Computed properties of Si3GeP4Br4 (C2)

This crystal was modelled from SiPI (Ima2; itself made from SiS2 by substitution) by replacing I by Br, then replacing 25% of the Si by Ge in an ordered pattern.

We optimised the atoms and lattice with plane-wave rev-vdW-DF2 in VASP, keeping the symmetry.

Computing times, on virtual CPUs of a shared server
Method | k-points | One run
rev-vdW-DF2 (VASP) | 5×5×4 | 2.6 min on 6 CPUs
One run is the wall time to compute the 12-atom cell from scratch, at fixed geometry with those k-points, plus any analysis of its bands, orbitals and charges, which differs between methods.

The formation energy's elemental references include the Br2 molecule and orthorhombic P.

The crystal is monoclinic, C2 (No. 5), with a = 7.809 Å, b = 11.468 Å, c = 7.469 Å, β = 101.1°. Its sites are Ge 2a (0, 0.0589, 0); Si 2b (0, 0.5285, 1/2), 4c (0.239, 0.5007, 0.244); P 4c (0.008, 0.6096, 0.244), 4c (0.026, 0.1127, 0.726); Br 4c (0.243, 0.3626, 0.019), 4c (0.243, 0.3706, 0.498). Si has 2 Br at 2.31 to 2.63 and 2 P at 2.14 to 2.22 Å.

Property | rev-vdW-DF2
Band gap (eV) | 0.64
Formation energy (eV/atom) | −0.081
Volume per atom (Å³) | 27.35

In rev-vdW-DF2 the gap is indirect; the valence edge is mainly P p. Local-orbital LDA in the program SIESTA disagrees on the band gap, giving 0.00 eV.

Its rev-vdW-DF2 energy of mixing from SiPBr and GePBr in the Ima2 structure is −12 meV/atom.